Relaxed structures: Cu2WS4

In a sheet of Cu2WS4, every W atom was replaced by Mo or Te. Each began in the structure of Cu2WS4, and the atoms and the in-plane lattice relaxed within its symmetry.

A sheet of Cu2WS4, relaxed in PBEsol (VASP):
7
Lattice="5.3689 0 0 0 5.3689 0 0 0 15.5957" pbc="T T F"
S 4.08 1.289 6.509
S 1.289 4.08 6.509
W 0 0 7.798
Cu 2.684 0 7.798
Cu 0 2.684 7.798
S 1.289 1.289 9.087
S 4.08 4.08 9.087

A sheet of Cu2WS4, relaxed in LDA (GPAW):
7
Lattice="5.3025 0 0 0 5.3025 0 0 0 15.5957" pbc="T T F"
S 4.022 1.281 6.518
S 1.281 4.022 6.518
W 0 0 7.798
Cu 2.651 0 7.798
Cu 0 2.651 7.798
S 1.281 1.281 9.078
S 4.022 4.022 9.078

A sheet of Cu2WS4, relaxed in PBE (CP2K):
7
Lattice="5.4793 0 0 0 5.4793 0 0 0 15.5957" pbc="T T F"
S 4.19 1.289 6.491
S 1.289 4.19 6.491
W 0 0 7.798
Cu 2.74 0 7.798
Cu 0 2.74 7.798
S 1.289 1.289 9.104
S 4.19 4.19 9.104

A sheet of Cu2MoS4, relaxed in PBEsol (VASP):
7
Lattice="5.3423 0 0 0 5.3423 0 0 0 15.5827" pbc="T T F"
S 4.057 1.285 6.505
S 1.285 4.057 6.505
Mo 0 0 7.791
Cu 2.671 0 7.791
Cu 0 2.671 7.791
S 1.285 1.285 9.077
S 4.057 4.057 9.077

A sheet of Cu2MoS4, relaxed in LDA (GPAW):
7
Lattice="5.2745 0 0 0 5.2745 0 0 0 15.5827" pbc="T T F"
S 3.996 1.279 6.513
S 1.279 3.996 6.513
Mo 0 0 7.791
Cu 2.637 0 7.791
Cu 0 2.637 7.791
S 1.279 1.279 9.069
S 3.996 3.996 9.069

A sheet of Cu2MoS4, relaxed in PBE (CP2K):
7
Lattice="5.4544 0 0 0 5.4544 0 0 0 15.5827" pbc="T T F"
S 4.163 1.291 6.485
S 1.291 4.163 6.485
Mo 0 0 7.791
Cu 2.727 0 7.791
Cu 0 2.727 7.791
S 1.291 1.291 9.098
S 4.163 4.163 9.098

A sheet of Cu2TeS4, unstable to distortion according to a learned potential, relaxed in PBEsol (VASP) (doubtful):
7
Lattice="5.8432 0 0 0 5.8432 0 0 0 15.5714" pbc="T T F"
S 4.429 1.414 6.596
S 1.414 4.429 6.596
Te 0 0 7.786
Cu 2.922 0 7.786
Cu 0 2.922 7.786
S 1.414 1.414 8.975
S 4.429 4.429 8.975

A sheet of Cu2TeS4, unstable to distortion according to a learned potential, relaxed in LDA (GPAW):
7
Lattice="5.6604 0 0 0 5.6604 0 0 0 15.5714" pbc="T T F"
S 4.276 1.385 6.55
S 1.385 4.276 6.55
Te 0 0 7.786
Cu 2.83 0 7.786
Cu 0 2.83 7.786
S 1.385 1.385 9.021
S 4.276 4.276 9.021
